Relaxed structures: Mg2Zn2Se3Te

One point defect at a time was put into Mg2Zn2Se3Te: Mg vacancy (site 1 of 2); Zn vacancy (next to 4 Se); Te vacancy. The perfect cell has 32 atoms. Its lattice was held, and the atoms relaxed.

Mg2Zn2Se3Te (Cm), relaxed in PBEsol:
{"group": "Cm", "cell": {"a": 13.739, "b": 4.175, "c": 7.267, "beta": 99.52}, "sites": [["Mg", "2a", 0.2511, 0, 0.7274], ["Mg", "2a", 0.4896, 0.5, 0.0011], ["Se", "2a", 0.181, 0.5, 0.5513], ["Se", "2a", 0.438, 0.5, 0.3304], ["Se", "2a", 0.4398, 0, 0.7985], ["Te", "2a", 0.1941, 0, 0.0739], ["Zn", "2a", 0.2568, 0.5, 0.2704], ["Zn", "2a", 0.4998, 0, 0.497]]}

A neutral Mg vacancy (site 1 of 2) in Mg2Zn2Se3Te (Cm), 32-atom cell, spin-polarized, relaxed in r2SCAN:
31
Lattice="6.91 -6.2924 0.0165 5.6707 2.0975 7.1995 -8.1494 -2.0975 7.1665" pbc="T T T"
Se 0.687 -2.088 1.417
Mg 3.193 -2.088 2.023
Se 3.85 -4.204 3.286
Zn 6.344 -4.228 3.602
Zn -0.571 -2.171 3.589
Se 0.006 -0.041 4.84
Se -0.082 -4.196 4.871
Se 6.966 -2.071 4.863
Zn 2.306 -4.189 5.22
Zn -4.402 -2.062 5.176
Zn 2.422 -0.02 5.229
Te 3.07 -6.269 6.687
Te -3.685 -4.184 6.653
Te 10.026 -4.21 6.696
Te 3.085 -2.116 6.688
Mg -1.048 -8.314 7.238
Mg 5.839 -2.098 7.205
Mg -1.095 -0.079 7.232
Se -0.76 -6.187 8.603
Se 6.272 -4.213 8.627
Se -0.754 -2.202 8.589
Mg 1.713 -6.275 9.138
Mg 1.718 -2.136 9.132
Mg 8.768 -4.183 9.179
Se 2.621 -4.209 10.38
Se -4.298 -2.048 10.413
Se 2.628 -0.027 10.351
Zn -1.81 -2.048 10.746
Zn 5.088 -4.135 10.81
Se -1.172 0.017 12.037
Zn 1.253 -4.211 12.393

A neutral Mg vacancy (site 1 of 2) in Mg2Zn2Se3Te (Cm), 32-atom cell, spin-polarized, relaxed in PBEsol:
31
Lattice="6.869 -6.2617 0.023 5.6438 2.0873 7.1859 -8.0949 -2.0879 7.1406" pbc="T T T"
Se 0.675 -2.074 1.424
Mg 3.204 -2.072 1.946
Se 3.831 -4.167 3.287
Zn 6.313 -4.192 3.597
Zn -0.567 -2.162 3.577
Se 6.932 -2.052 4.844
Se 0.004 -0.034 4.811
Se -0.084 -4.179 4.866
Zn 2.304 -4.171 5.215
Zn -4.367 -2.13 5.204
Zn 2.409 -0.015 5.211
Te -3.481 -4.169 6.647
Te 3.038 -6.256 6.664
Te 9.95 -4.176 6.68
Te 3.054 -2.102 6.67
Mg -1.043 -8.268 7.215
Mg 5.809 -2.084 7.184
Mg -1.085 -0.095 7.211
Se -0.772 -2.246 8.542
Se -0.784 -6.11 8.555
Se 6.222 -4.199 8.617
Mg 1.69 -6.241 9.121
Mg 1.701 -2.129 9.119
Mg 8.719 -4.161 9.177
Se 2.62 -0.035 10.347
Se 2.615 -4.191 10.376
Se -4.264 -2.039 10.381
Zn -1.791 -2.035 10.709
Zn 5.066 -4.127 10.796
Se -1.151 0.008 11.995
Zn 1.261 -4.122 12.4

A neutral Zn vacancy (next to 4 Se) in Mg2Zn2Se3Te (Cm), 32-atom cell, relaxed in r2SCAN:
31
Lattice="6.91 -6.2924 0.0165 5.6707 2.0975 7.1995 -8.1494 -2.0975 7.1665" pbc="T T T"
Se 0.577 -2.098 1.448
Mg 3.078 -2.168 2.042
Se 3.946 -4.2 3.261
Zn -0.609 -2.103 3.625
Se -0.018 -4.227 4.83
Se 0.052 -0.108 4.844
Se 6.972 -1.984 4.875
Zn 2.411 -4.208 5.077
Zn -4.474 -2.082 5.18
Zn 2.417 -0.02 5.201
Te 3.089 -6.266 6.666
Te 10.013 -4.205 6.681
Te -3.822 -4.143 6.684
Te 3.082 -2.167 6.664
Mg -1.059 -4.257 7.237
Mg 5.85 -2.076 7.177
Mg -7.964 -2.046 7.207
Mg -1.053 -0.013 7.154
Se 6.268 -4.196 8.616
Se -0.671 -2.094 8.629
Se -0.673 -6.3 8.652
Mg 1.772 -6.303 9.163
Mg 8.779 -4.114 9.197
Mg 1.826 -2.096 9.154
Se 2.604 -4.196 10.401
Se -4.29 -2.103 10.387
Se 2.604 0.009 10.385
Zn 5.05 -4.194 10.768
Zn -1.839 -2.09 10.824
Se -1.22 0.037 12.005
Zn 1.185 -4.18 12.407

A neutral Zn vacancy (next to 4 Se) in Mg2Zn2Se3Te (Cm), 32-atom cell, relaxed in PBEsol:
31
Lattice="6.869 -6.2617 0.023 5.6438 2.0873 7.1859 -8.0949 -2.0879 7.1406" pbc="T T T"
Se 0.574 -2.093 1.451
Mg 3.07 -2.179 2.055
Se 4.006 -4.182 3.29
Zn -0.593 -2.09 3.625
Se 0 -4.207 4.804
Se 6.925 -2.014 4.82
Se 0.038 -0.06 4.782
Zn 2.419 -4.189 5.061
Zn -4.438 -2.071 5.169
Zn 2.391 -0.026 5.191
Te 3.061 -2.152 6.639
Te 3.059 -6.231 6.653
Te 9.952 -4.187 6.665
Te -3.798 -4.13 6.661
Mg 5.83 -2.062 7.137
Mg -1.033 -0.012 7.112
Mg -1.037 -4.251 7.213
Mg -7.903 -2.03 7.182
Se 6.236 -4.172 8.599
Se -0.676 -2.084 8.604
Se -0.722 -6.272 8.688
Mg 1.819 -2.084 9.135
Mg 1.74 -6.276 9.15
Mg 8.743 -4.074 9.193
Se 2.602 -4.179 10.386
Se -4.251 -2.095 10.366
Se 2.609 0.014 10.372
Zn 5.034 -4.174 10.741
Zn -1.815 -2.082 10.803
Se -1.198 0.036 11.965
Zn 1.18 -4.155 12.381

A neutral Te vacancy in Mg2Zn2Se3Te (Cm), 32-atom cell, relaxed in r2SCAN:
31
Lattice="6.91 -6.2924 0.0165 5.6707 2.0975 7.1995 -8.1494 -2.0975 7.1665" pbc="T T T"
Se 0.562 -2.065 1.411
Mg 3.11 -2.026 1.927
Se 3.808 -4.147 3.204
Zn 6.247 -4.201 3.649
Zn -0.573 -2.024 3.642
Se 0.024 -4.168 4.805
Se 6.982 -2.165 4.833
Se 0.078 0.068 4.835
Zn 2.46 -4.021 5.301
Zn -4.427 -2.262 5.279
Zn 2.54 0.803 5.379
Te 3.068 -6.291 6.594
Te -3.886 -4.503 6.592
Te 3.041 -1.787 6.614
Mg -1.179 -4.21 7.144
Mg -7.788 -2.078 7.143
Mg 5.754 -2.064 7.119
Mg -1.111 -0.033 7.14
Se -0.666 -6.301 8.604
Se 6.251 -4.182 8.573
Se -0.64 -2.13 8.594
Mg 1.905 -6.299 9.1
Mg 1.89 -2.159 9.117
Mg 8.601 -4.201 9.459
Se 2.594 -4.245 10.449
Se -4.309 -2.06 10.433
Se 2.627 -0.035 10.408
Zn 5.019 -4.182 10.771
Zn -1.867 -2.179 10.755
Se -1.212 -0.027 11.956
Zn 1.277 -5.018 12.563

A neutral Te vacancy in Mg2Zn2Se3Te (Cm), 32-atom cell, relaxed in PBEsol:
31
Lattice="6.869 -6.2617 0.023 5.6438 2.0873 7.1859 -8.0949 -2.0879 7.1406" pbc="T T T"
Se 0.536 -2.045 1.404
Mg 3.083 -1.996 1.92
Se 3.795 -4.117 3.201
Zn 6.216 -4.178 3.641
Zn -0.558 -2.01 3.634
Se 0.032 -4.148 4.782
Se 6.977 -2.162 4.823
Se 0.112 0.076 4.817
Zn 2.45 -4.008 5.277
Zn -4.402 -2.243 5.26
Zn 2.546 0.785 5.398
Te 3.05 -6.258 6.574
Te -3.872 -4.488 6.558
Te 3.014 -1.774 6.589
Mg -1.167 -4.192 7.121
Mg -7.858 -2.066 7.079
Mg 5.726 -2.054 7.098
Mg -1.092 -0.036 7.115
Se -0.674 -6.281 8.581
Se 6.212 -4.162 8.561
Se -0.629 -2.123 8.583
Mg 1.896 -6.282 9.084
Mg 1.9 -2.158 9.108
Mg 8.594 -4.178 9.377
Se -4.264 -2.051 10.444
Se 2.632 -0.031 10.397
Se 2.593 -4.239 10.458
Zn -1.83 -2.169 10.737
Zn 5.014 -4.169 10.751
Se -1.189 -0.029 11.916
Zn 1.301 -4.978 12.561
